Relaxed structures: InGa3N2Sb2

The amount of Sn in InGa3N2Sb2 was varied, by putting it in place of one Sb atom in cells of 32 and 16 atoms. In each cell the atoms and the lattice relaxed.

Sn substituting for Sb in InGa3N2Sb2 (C2), 12.5% Sn, relaxed in r2SCAN:
32
Lattice="-2.392 5.3869 5.013 -2.3857 -5.3931 5.0228 11.6203 -0.0065 -0.1627" pbc="T T T"
N 4.003 0.043 0.43
Sb 0.586 -0.094 1.877
In 10.367 1.917 2.337
In 4.603 -0.784 2.436
Sn 8.616 -0.137 2.992
Sb 2.805 -2.791 3.106
Sb 2.801 2.604 3.104
Ga 6.682 -4.021 4.105
Ga 6.74 1.34 4.149
Ga 0.887 -1.334 4.221
Ga 0.874 4.062 4.192
N 5.217 0.045 4.439
N -0.59 -2.661 4.526
N -0.598 2.744 4.507
Ga 9.202 -1.901 4.829
Ga 3.417 -4.577 4.931
Ga 3.433 0.839 4.941
Ga -2.378 3.529 5.02
N 7.419 -2.663 5.364
N 7.457 2.734 5.36
N 1.644 0.052 5.457
Ga 6.024 4.088 5.637
Ga 5.943 -1.34 5.678
Ga 0.148 -4.024 5.771
Ga 0.153 1.371 5.752
Sb 4.042 -2.836 6.785
Sb -1.777 -0.098 6.827
Sb 4.064 2.655 6.777
In 2.234 -0.813 7.435
In -3.581 1.91 7.532
Sb 6.226 -0.1 8.036
N 2.821 0.036 9.415

Sn substituting for Sb in InGa3N2Sb2 (C2), 12.5% Sn, relaxed in PBEsol:
32
Lattice="-2.3914 5.3854 5.0122 -2.3859 -5.3925 5.0225 11.5177 -0.0058 -0.2111" pbc="T T T"
N 3.967 0.042 0.414
Sb 0.576 -0.091 1.872
In 10.26 1.922 2.292
In 4.553 -0.778 2.41
Sn 8.52 -0.137 2.949
Sb 2.763 -2.791 3.086
Sb 2.764 2.605 3.082
Ga 6.599 -4.018 4.074
Ga 6.656 1.342 4.119
Ga 0.855 -1.331 4.215
Ga 0.846 4.061 4.186
N 5.152 0.045 4.404
N -0.607 -2.66 4.517
N -0.611 2.741 4.497
Ga 9.101 -1.909 4.786
Ga 3.366 -4.586 4.907
Ga 3.38 0.829 4.915
Ga -2.376 3.52 5.02
N 7.331 -2.664 5.323
N 7.37 2.733 5.321
N 1.605 0.052 5.438
Ga 5.871 -1.339 5.631
Ga 5.952 4.09 5.593
Ga 0.133 1.373 5.733
Ga 0.128 -4.022 5.752
Sb 4.006 2.653 6.746
Sb 3.983 -2.836 6.759
Sb -1.787 -0.096 6.826
In 2.185 -0.804 7.408
In -3.583 1.917 7.533
Sb 6.132 -0.102 7.988
N 2.755 0.035 9.383

Sn substituting for Sb in InGa3N2Sb2 (C2), 12.5% Sn, relaxed in HSE06:
32
Lattice="-2.393 5.3919 5.0128 -2.3861 -5.3984 5.0231 11.5603 -0.0072 -0.1929" pbc="T T T"
N 3.984 0.041 0.428
Sb 0.578 -0.094 1.878
In 10.31 1.92 2.306
In 4.573 -0.789 2.422
Sn 8.565 -0.142 2.96
Sb 2.78 -2.792 3.094
Sb 2.778 2.608 3.093
Ga 6.632 -4.022 4.088
Ga 6.692 1.346 4.129
Ga 0.867 -1.335 4.221
Ga 0.856 4.069 4.189
N 5.178 0.044 4.413
N -0.601 -2.668 4.516
N -0.611 2.746 4.496
Ga 9.142 -1.909 4.802
Ga 3.387 -4.585 4.915
Ga 3.402 0.836 4.927
Ga -2.379 3.53 5.02
N 7.368 -2.667 5.346
N 7.407 2.734 5.34
N 1.621 0.051 5.451
Ga 5.982 4.092 5.604
Ga 5.901 -1.339 5.65
Ga 0.139 1.375 5.74
Ga 0.136 -4.026 5.762
Sb 4.004 -2.835 6.766
Sb -1.785 -0.096 6.826
Sb 4.027 2.659 6.76
In 2.202 -0.817 7.419
In -3.583 1.909 7.532
Sb 6.17 -0.098 8.009
N 2.778 0.035 9.387

Sn substituting for Sb in InGa3N2Sb2 (C2), 25% Sn, relaxed in r2SCAN:
16
Lattice="5.813 -2.7039 -0.0846 3.4065 2.6746 4.9355 -2.3865 -5.3958 5.0482" pbc="T T T"
Sb 0.63 -0.017 1.803
In 4.607 -0.756 2.45
Sb 2.82 -2.784 3.12
Ga 0.868 -1.326 4.17
N 5.216 -5.356 4.407
N 5.208 0.017 4.477
Ga 3.382 0.784 4.913
Ga 3.441 -4.573 4.953
N 7.411 -2.679 5.367
N 1.651 -5.346 5.475
Ga 0.21 -3.998 5.726
Ga 5.94 -1.357 5.709
Sb 4.02 -2.852 6.851
In 2.146 -0.836 7.435
Sn 0.375 -2.858 8.131
Ga 4.333 -4.084 9.226

Sn substituting for Sb in InGa3N2Sb2 (C2), 25% Sn, relaxed in PBEsol:
16
Lattice="5.7585 -2.702 -0.1082 3.3544 2.673 4.9146 -2.3861 -5.3952 5.0532" pbc="T T T"
Sb 0.619 -0.017 1.796
In 4.556 -0.744 2.433
Sb 2.783 -2.784 3.106
Ga 0.835 -1.323 4.157
N 5.148 -5.358 4.371
N 5.141 0.019 4.453
Ga 3.394 -4.581 4.938
Ga 3.326 0.776 4.896
N 7.314 -2.681 5.328
N 1.618 -5.345 5.469
Ga 0.19 -3.994 5.705
Ga 5.864 -1.356 5.675
Sb 3.959 -2.853 6.839
In 2.087 -0.832 7.414
Sn 0.327 -2.865 8.111
Ga 4.249 -4.082 9.211

Sn substituting for Sb in InGa3N2Sb2 (C2), 25% Sn, relaxed in HSE06:
16
Lattice="5.7885 -2.7127 -0.1041 3.3697 2.6712 4.9157 -2.3888 -5.4038 5.0555" pbc="T T T"
Sb 0.624 -0.003 1.796
In 4.577 -0.76 2.432
Sb 2.799 -2.786 3.107
Ga 0.844 -1.329 4.16
N 5.175 -5.373 4.376
N 5.165 0.006 4.452
Ga 3.414 -4.585 4.94
Ga 3.349 0.762 4.896
N 7.36 -2.697 5.343
N 1.633 -5.353 5.476
Ga 0.201 -4.002 5.707
Ga 5.9 -1.367 5.679
Sb 3.985 -2.856 6.837
In 2.102 -0.859 7.412
Sn 6.117 -5.592 8.031
Ga 4.28 -4.097 9.211
